Relaxed structures: Ga3P2As

Films of Ga3P2As with (11-20) faces were cut to different thicknesses. Each has the bulk's composition, and bare surfaces. Indices refer to the conventional cell of the ordered crystal (P3m1). On the cubic axes of the simpler crystal in which P and As aren't told apart, (11-20) is of the type {110}. The in-plane lattice was held at the bulk's, and all atoms relaxed.

The (11-20) surface of Ga3P2As (P3m1), 3.9 Å film, relaxed in PBE (VASP):
12
Lattice="9.6727 0 0 0 6.8391 0 0 0 14.9749" pbc="T T F"
As 4.145 5.867 6.16
P 0.915 1.333 6.343
P 7.392 3.568 6.349
Ga 3.078 0.989 7.203
Ga 9.549 3.25 7.222
Ga 6.358 5.511 7.183
Ga 6.358 2.091 7.792
Ga 3.078 4.408 7.772
Ga 9.549 6.669 7.753
P 7.392 0.149 8.626
P 0.915 4.752 8.632
As 4.145 2.447 8.815

The (11-20) surface of Ga3P2As (P3m1), 5.9 Å film, relaxed in PBE (VASP):
18
Lattice="9.6727 0 0 0 6.8391 0 0 0 16.9498" pbc="T T F"
As 4.017 5.656 6.18
P 0.758 1.143 6.332
P 7.293 3.424 6.329
Ga 3.049 0.976 6.812
Ga 9.562 3.254 6.887
Ga 6.377 5.528 6.862
P 7.373 0.149 8.475
Ga 0.114 0.176 8.475
As 4.148 2.442 8.475
Ga 6.655 2.464 8.475
P 0.909 4.726 8.475
Ga 3.324 4.795 8.475
Ga 3.049 0.976 10.137
Ga 9.562 3.254 10.063
Ga 6.377 5.528 10.088
P 0.758 1.143 10.618
P 7.293 3.424 10.621
As 4.017 5.656 10.77

The (11-20) surface of Ga3P2As (P3m1), 7.9 Å film, relaxed in PBE (VASP):
24
Lattice="9.6727 0 0 0 6.8391 0 0 0 18.9247" pbc="T T F"
As 4.029 5.66 6.127
P 0.757 1.142 6.331
P 7.283 3.417 6.34
Ga 3.029 0.921 6.893
Ga 9.525 3.211 6.993
Ga 6.345 5.488 6.966
Ga 3.251 4.698 8.306
Ga 0.075 0.108 8.378
Ga 6.587 2.384 8.38
P 7.352 0.105 8.525
As 4.102 2.386 8.521
P 0.865 4.676 8.524
P 0.865 1.257 10.401
P 7.352 3.524 10.4
As 4.102 5.805 10.403
Ga 0.075 3.527 10.546
Ga 6.587 5.804 10.545
Ga 3.251 1.279 10.619
Ga 9.525 6.63 11.931
Ga 6.345 2.068 11.959
Ga 3.029 4.34 12.031
P 0.757 4.562 12.594
P 7.283 6.837 12.585
As 4.029 2.24 12.797
